Relaxed structures: Lu2PBi

In Lu2PBi, every P atom was replaced by As or Sb. Each began in the structure of Lu2PBi, and the atoms and the lattice relaxed within its symmetry.

Lu2PBi (R-3m), relaxed in PBE+D3 (CP2K):
{"group": "R-3m", "cell": {"a": 4.056, "c": 20.734}, "sites": [["Bi", "3a", 0, 0, 0], ["Lu", "6c", 0, 0, 0.2379], ["P", "3b", 0, 0, 0.5]]}

Lu2AsBi (R-3m), relaxed in PBE+D3 (CP2K):
{"group": "R-3m", "cell": {"a": 4.162, "c": 20.782}, "sites": [["As", "3b", 0, 0, 0.5], ["Bi", "3a", 0, 0, 0], ["Lu", "6c", 0, 0, 0.2419]]}

Lu2SbBi (R-3m), relaxed in PBE+D3 (CP2K):
{"group": "R-3m", "cell": {"a": 4.331, "c": 21.268}, "sites": [["Bi", "3a", 0, 0, 0], ["Lu", "6c", 0, 0, 0.2478], ["Sb", "3b", 0, 0, 0.5]]}

Lu2AsBi (R-3m), held on the lattice of Lu2PBi, relaxed in PBEsol (VASP):
{"group": "R-3m", "cell": {"a": 4.01, "c": 20.772}, "sites": [["As", "3b", 0, 0, 0.5], ["Bi", "3a", 0, 0, 0], ["Lu", "6c", 0, 0, 0.2412]]}

Lu2AsBi (R-3m), held on the lattice of Lu2PBi, relaxed in PBE+D3 (CP2K):
{"group": "R-3m", "cell": {"a": 4.056, "c": 20.733}, "sites": [["As", "3b", 0, 0, 0.5], ["Bi", "3a", 0, 0, 0], ["Lu", "6c", 0, 0, 0.2412]]}
